Relaxed structures: AgAlTe2

Hydrostatic pressure was applied to AgAlTe2. The atoms and the lattice relaxed at each pressure.

AgAlTe2 (I-42d), relaxed in r2SCAN (VASP):
{"group": "I-42d", "cell": {"a": 6.369, "c": 12.099}, "sites": [["Ag", "4a", 0, 0, 0], ["Al", "4b", 0, 0, 0.5], ["Te", "8d", 0.2284, 0.75, 0.625]]}

AgAlTe2 (I-42d), at 2 GPa, relaxed in r2SCAN (VASP):
{"group": "I-42d", "cell": {"a": 6.292, "c": 11.933}, "sites": [["Ag", "4a", 0, 0, 0], ["Al", "4b", 0, 0, 0.5], ["Te", "8d", 0.2298, 0.75, 0.625]]}

AgAlTe2 (I-42d), at 2 GPa, relaxed in PBEsol (VASP):
{"group": "I-42d", "cell": {"a": 6.212, "c": 11.956}, "sites": [["Ag", "4a", 0, 0, 0], ["Al", "4b", 0, 0, 0.5], ["Te", "8d", 0.2355, 0.75, 0.625]]}

AgAlTe2 (I-42d), at 2 GPa, relaxed in HSE06 (VASP):
{"group": "I-42d", "cell": {"a": 6.299, "c": 11.929}, "sites": [["Ag", "4a", 0, 0, 0], ["Al", "4b", 0, 0, 0.5], ["Te", "8d", 0.2281, 0.75, 0.625]]}

AgAlTe2 (I-42d), at 4 GPa, relaxed in r2SCAN (VASP):
{"group": "I-42d", "cell": {"a": 6.23, "c": 11.782}, "sites": [["Ag", "4a", 0, 0, 0], ["Al", "4b", 0, 0, 0.5], ["Te", "8d", 0.2307, 0.75, 0.625]]}

AgAlTe2 (I-42d), at 4 GPa, relaxed in PBEsol (VASP):
{"group": "I-42d", "cell": {"a": 6.154, "c": 11.808}, "sites": [["Ag", "4a", 0, 0, 0], ["Al", "4b", 0, 0, 0.5], ["Te", "8d", 0.2359, 0.75, 0.625]]}

AgAlTe2 (I-42d), at 4 GPa, relaxed in HSE06 (VASP):
{"group": "I-42d", "cell": {"a": 6.234, "c": 11.776}, "sites": [["Ag", "4a", 0, 0, 0], ["Al", "4b", 0, 0, 0.5], ["Te", "8d", 0.2293, 0.75, 0.625]]}

AgAlTe2 (I-42d), at 8 GPa, relaxed in r2SCAN (VASP):
{"group": "I-42d", "cell": {"a": 6.138, "c": 11.5}, "sites": [["Ag", "4a", 0, 0, 0], ["Al", "4b", 0, 0, 0.5], ["Te", "8d", 0.2319, 0.75, 0.625]]}

AgAlTe2 (I-42d), at 8 GPa, relaxed in PBEsol (VASP):
{"group": "I-42d", "cell": {"a": 6.067, "c": 11.534}, "sites": [["Ag", "4a", 0, 0, 0], ["Al", "4b", 0, 0, 0.5], ["Te", "8d", 0.2363, 0.75, 0.625]]}

AgAlTe2 (I-42d), at 8 GPa, relaxed in HSE06 (VASP):
{"group": "I-42d", "cell": {"a": 6.139, "c": 11.491}, "sites": [["Ag", "4a", 0, 0, 0], ["Al", "4b", 0, 0, 0.5], ["Te", "8d", 0.2309, 0.75, 0.625]]}
